Relaxed structures: Cu2ZnGeSTe3

The Zn and Ge atoms of Cu2ZnGeSTe3 were arranged in different patterns on the sites that they share. All patterns used one cell of 16 atoms with 4 of these sites, and the atoms and the lattice relaxed.

Cu2ZnGeSTe3 (Amm2), relaxed in PBEsol (VASP):
{"group": "Amm2", "cell": {"a": 8.305, "b": 8.215, "c": 11.453}, "sites": [["Cu", "4d", 0, 0.2217, 0.0027], ["Cu", "4e", 0.5, 0.2281, 0.4992], ["Ge", "4c", 0.2676, 0, 0.261], ["S", "2a", 0, 0, 0.8903], ["S", "2b", 0.5, 0, 0.3902], ["Te", "2a", 0, 0, 0.4012], ["Te", "2b", 0.5, 0, 0.8935], ["Te", "8f", 0.2497, 0.2395, 0.6271], ["Zn", "4c", 0.2302, 0, 0.7804]]}

Cu2ZnGeSTe3 (Aem2), relaxed in PBEsol (VASP):
{"group": "Aem2", "cell": {"a": 8.199, "b": 8.317, "c": 11.455}, "sites": [["Cu", "8d", 0.2485, 0.0256, 0.7499], ["Ge", "4c", 0.4726, 0.25, 0.5244], ["S", "4c", 0.2422, 0.25, 0.6418], ["Te", "4a", 0, 0, 0.379], ["Te", "4b", 0.5, 0, 0.3776], ["Te", "4c", 0.259, 0.25, 0.1506], ["Zn", "4c", 0.0136, 0.25, 0.5118]]}
